Relaxed structures: InGa2P2As

One point defect at a time was put into InGa2P2As: As vacancy; In vacancy. The perfect cell has 36 atoms. Its lattice was held, and the atoms relaxed.

InGa2P2As (Cm), relaxed in LDA (CP2K):
{"group": "Cm", "cell": {"a": 13.149, "b": 3.966, "c": 5.633, "beta": 115.21}, "sites": [["As", "2a", 0.3416, 0.5, 0.5795], ["Ga", "2a", 0.0019, 0, 0.0076], ["Ga", "2a", 0.3354, 0, 0.3239], ["In", "2a", 0.1624, 0.5, 0.667], ["P", "2a", 0.1662, 0, 0.9431], ["P", "2a", 0.4924, 0, 0.2288]]}

A neutral As vacancy in InGa2P2As (Cm), 36-atom cell, spin-polarized, relaxed in r2SCAN (VASP):
35
Lattice="4.2143 -5.9996 5.1369 -4.2143 -5.9996 -5.1369 4.8318 0 -10.2865" pbc="T T T"
Ga 1.271 -7.911 -12.02
Ga 1.271 -4.088 -12.02
P 2.509 -7.987 -10
P 2.509 -4.012 -10
In 1.893 -9.975 -8.552
In 1.889 -6 -8.557
In 1.893 -2.024 -8.552
As 5.954 -8.008 -8.118
As -0.707 -6 -8.117
As 5.954 -3.992 -8.118
Ga -1.187 -7.991 -6.765
Ga 5.399 -6 -6.801
Ga -1.187 -4.008 -6.765
P 3.141 -10.01 -6.328
P 3.089 -6 -6.296
P 3.141 -1.989 -6.328
Ga 2.392 -7.989 -5.147
Ga 2.392 -4.01 -5.147
P 0.034 -7.876 -4.759
P 6.737 -6 -4.82
P 0.034 -4.123 -4.759
In -0.512 -9.979 -3.481
In -0.512 -2.02 -3.481
In -1.188 -6 -3.265
As 3.515 -8.006 -2.966
As 3.515 -3.994 -2.966
Ga 2.915 -6 -1.691
P 0.695 -9.965 -1.178
P 0.575 -6 -1.25
P 0.695 -2.034 -1.178
Ga 6.646 -6 -0.067
Ga 0.009 -7.954 -0.013
Ga 0.009 -4.046 -0.013
P 4.298 -6 0.258
Ga 4.135 -6 4.804

A neutral As vacancy in InGa2P2As (Cm), 36-atom cell, spin-polarized, relaxed in PBEsol (VASP):
35
Lattice="4.2055 -5.9888 5.1254 -4.2055 -5.9888 -5.1254 4.8198 0 -10.2618" pbc="T T T"
Ga 1.257 -7.879 -11.992
Ga 1.257 -4.098 -11.992
P 2.503 -7.97 -9.982
P 2.503 -4.008 -9.982
In 1.889 -9.956 -8.536
In 1.888 -5.989 -8.536
In 1.889 -2.021 -8.536
As 5.941 -8.003 -8.099
As -0.704 -5.989 -8.1
As 5.941 -3.975 -8.099
Ga 5.39 -5.989 -6.779
Ga -1.179 -7.977 -6.743
Ga -1.179 -4.001 -6.743
P 3.129 -9.989 -6.314
P 3.081 -5.989 -6.28
P 3.129 -1.989 -6.314
Ga 2.381 -7.974 -5.137
Ga 2.381 -4.004 -5.137
P 6.728 -5.989 -4.805
P 0.031 -7.848 -4.734
P 0.031 -4.13 -4.734
In -0.506 -9.959 -3.468
In -0.506 -2.018 -3.468
In -1.214 -5.989 -3.263
As 3.511 -7.993 -2.96
As 3.511 -3.985 -2.96
Ga 2.908 -5.989 -1.687
P 0.565 -5.989 -1.268
P 0.698 -9.945 -1.175
P 0.698 -2.033 -1.175
Ga 6.626 -5.989 -0.073
Ga 0.013 -7.936 -0.023
Ga 0.013 -4.041 -0.023
P 4.283 -5.989 0.261
Ga 4.149 -5.989 4.822

A neutral As vacancy in InGa2P2As (Cm), 36-atom cell, spin-polarized, relaxed in LDA (CP2K):
35
Lattice="4.1792 -5.9489 5.0926 -4.1792 -5.9489 -5.0926 4.7902 0 -10.1966" pbc="T T T"
Ga 1.262 -7.828 -11.929
Ga 1.262 -4.069 -11.929
P 2.485 -7.918 -9.92
P 2.485 -3.98 -9.92
In 1.876 -9.892 -8.481
In 1.873 -5.949 -8.483
In 1.876 -2.006 -8.481
As 5.905 -7.942 -8.049
As -0.701 -5.949 -8.05
As 5.905 -3.956 -8.049
Ga -1.176 -7.924 -6.701
Ga 5.355 -5.949 -6.733
Ga -1.176 -3.974 -6.701
P 3.118 -9.921 -6.279
P 3.118 -1.977 -6.279
P 3.058 -5.949 -6.24
Ga 2.367 -7.922 -5.103
Ga 2.367 -3.976 -5.103
P 6.686 -5.949 -4.773
P 0.025 -7.797 -4.699
P 0.025 -4.101 -4.699
In -0.506 -9.899 -3.443
In -0.506 -1.999 -3.443
In -1.204 -5.949 -3.236
As 3.489 -7.941 -2.941
As 3.489 -3.957 -2.941
Ga 2.887 -5.949 -1.681
P 0.557 -5.949 -1.258
P 0.691 -9.88 -1.167
P 0.691 -2.018 -1.167
Ga 6.589 -5.949 -0.079
Ga 0.011 -7.887 -0.021
Ga 0.011 -4.01 -0.021
P 4.259 -5.949 0.254
Ga 4.133 -5.949 4.813

A neutral In vacancy in InGa2P2As (Cm), 36-atom cell, relaxed in r2SCAN (VASP):
35
Lattice="4.2143 -5.9996 5.1369 -4.2143 -5.9996 -5.1369 4.8318 0 -10.2865" pbc="T T T"
As 1.851 -6 -13.259
Ga 1.175 -7.963 -11.968
Ga 1.175 -4.036 -11.968
P 2.486 -8.009 -9.994
P 2.486 -3.99 -9.994
In 1.864 -10.004 -8.57
In 1.87 -6 -8.571
In 1.864 -1.995 -8.57
As 5.924 -8.01 -8.136
As -0.729 -6 -8.136
As 5.924 -3.989 -8.136
Ga -1.22 -7.981 -6.759
Ga 5.427 -6 -6.822
Ga -1.22 -4.018 -6.759
P 3.054 -9.999 -6.316
P 3.108 -6 -6.321
P 3.054 -2 -6.316
Ga 2.364 -7.969 -5.167
Ga -4.151 -6 -5.15
Ga 2.364 -4.03 -5.167
P 0.052 -7.782 -4.795
P 6.744 -6 -4.844
P 0.052 -4.217 -4.795
In -0.528 -9.883 -3.457
In -0.528 -2.116 -3.457
As 3.494 -7.993 -2.968
As 3.494 -4.006 -2.968
Ga 2.873 -6 -1.657
P 0.557 -6 -1.259
P 0.663 -9.991 -1.184
P 0.663 -2.009 -1.184
Ga -0.006 -7.967 -0.076
Ga 6.589 -6 -0.054
Ga -0.006 -4.032 -0.076
P 4.247 -6 0.297

A neutral In vacancy in InGa2P2As (Cm), 36-atom cell, relaxed in PBEsol (VASP):
35
Lattice="4.2055 -5.9888 5.1254 -4.2055 -5.9888 -5.1254 4.8198 0 -10.2618" pbc="T T T"
As 1.947 -5.989 -13.252
Ga 1.172 -7.928 -11.959
Ga 1.172 -4.05 -11.959
P 2.475 -7.994 -9.977
P 2.475 -3.984 -9.977
In 1.86 -9.983 -8.55
In 1.86 -1.994 -8.55
In 1.866 -5.989 -8.548
As 5.912 -7.998 -8.124
As -0.731 -5.989 -8.115
As 5.912 -3.98 -8.124
Ga 5.418 -5.989 -6.802
Ga -1.211 -7.964 -6.72
Ga -1.211 -4.014 -6.72
P 3.046 -9.978 -6.301
P 3.099 -5.989 -6.298
P 3.046 -1.999 -6.301
Ga 2.342 -7.959 -5.149
Ga -4.133 -5.989 -5.128
Ga 2.342 -4.019 -5.149
P 6.735 -5.989 -4.826
P 0.034 -7.7 -4.738
P 0.034 -4.278 -4.738
In -0.522 -9.851 -3.459
In -0.522 -2.126 -3.459
As 3.487 -7.982 -2.952
As 3.487 -3.995 -2.952
Ga 2.849 -5.989 -1.646
P 0.518 -5.989 -1.318
P 0.659 -9.972 -1.183
P 0.659 -2.006 -1.183
Ga -0.007 -7.943 -0.09
Ga 6.567 -5.989 -0.061
Ga -0.007 -4.035 -0.09
P 4.229 -5.989 0.301

A neutral In vacancy in InGa2P2As (Cm), 36-atom cell, relaxed in LDA (CP2K):
35
Lattice="4.1792 -5.9489 5.0926 -4.1792 -5.9489 -5.0926 4.7902 0 -10.1966" pbc="T T T"
As 1.955 -5.949 -13.17
Ga 1.165 -7.872 -11.887
Ga 1.165 -4.026 -11.887
P 2.459 -7.941 -9.915
P 2.459 -3.957 -9.915
In 1.847 -9.917 -8.494
In 1.854 -5.949 -8.493
In 1.847 -1.981 -8.494
As 5.875 -7.945 -8.074
As -0.725 -5.949 -8.061
As 5.875 -3.952 -8.074
Ga 5.387 -5.949 -6.759
Ga -1.202 -7.91 -6.675
Ga -1.202 -3.988 -6.675
P 3.028 -9.912 -6.261
P 3.081 -5.949 -6.258
P 3.028 -1.986 -6.261
Ga 2.328 -7.905 -5.114
Ga -4.104 -5.949 -5.09
Ga 2.328 -3.992 -5.114
P 6.695 -5.949 -4.795
P 0.032 -7.64 -4.7
P 0.032 -4.257 -4.7
In -0.522 -9.786 -3.436
In -0.522 -2.111 -3.436
As 3.465 -7.931 -2.932
As 3.465 -3.967 -2.932
Ga 2.831 -5.949 -1.64
P 0.508 -5.949 -1.323
P 0.655 -9.906 -1.175
P 0.655 -1.992 -1.175
Ga -0.008 -7.889 -0.092
Ga 6.525 -5.949 -0.06
Ga -0.008 -4.009 -0.092
P 4.2 -5.949 0.298
